Relaxed structures: SiC

The amount of N in SiC was varied, by putting it in place of one C atom (site 5 of 8) in cells of 48 and 16 atoms. In each cell the atoms and the lattice relaxed.

N substituting for C (site 5 of 8) in SiC (R3m), 4.17% N, spin-polarized, relaxed in PBEsol (Quantum ESPRESSO):
48
Lattice="0 -5.3249 0.0016 4.6149 -2.6625 0.0008 0 1.7689 20.082" pbc="T T T"
C 3.077 -5.328 1.892
C 1.538 -2.666 1.891
C 0 -0.003 1.893
Si 0 -3.551 2.512
Si 3.076 -3.553 2.512
Si 1.539 -0.89 2.511
C 3.075 -3.552 4.407
C 0 -3.548 4.407
C 1.54 -0.889 4.406
Si 1.535 -4.44 5.015
Si 0 -1.771 5.014
Si 3.08 -1.777 5.014
C 1.533 -4.441 6.922
C 0 -1.769 6.922
C 3.081 -1.779 6.922
Si 3.077 -5.325 7.513
Si 1.538 -2.663 7.512
Si 0 0.001 7.497
C 3.08 -5.327 9.405
C 1.535 -2.664 9.404
N 0 0 9.411
Si 1.556 -4.432 10.058
Si 0 -1.792 10.059
Si 3.059 -1.77 10.057
C 1.53 -4.443 11.907
C 0 -1.767 11.907
C 3.085 -1.781 11.907
Si 1.538 -0.89 12.55
Si 0 -3.552 12.553
Si 3.077 -3.553 12.551
C 0 -3.551 14.422
C 3.074 -3.557 14.421
C 1.541 -0.894 14.42
Si 0 -0.005 15.048
Si 3.076 -5.331 15.057
Si 1.539 -2.668 15.056
C 3.077 -5.332 16.937
C 1.538 -2.669 16.936
C 0 -0.007 16.932
Si 1.538 -4.445 17.561
Si 0 -1.782 17.561
Si 3.077 -1.782 17.561
C 1.538 -4.445 19.45
C 0 -1.782 19.449
C 3.077 -1.782 19.449
Si 3.077 -3.558 20.078
Si 1.538 -0.895 20.077
Si 0 1.767 20.077
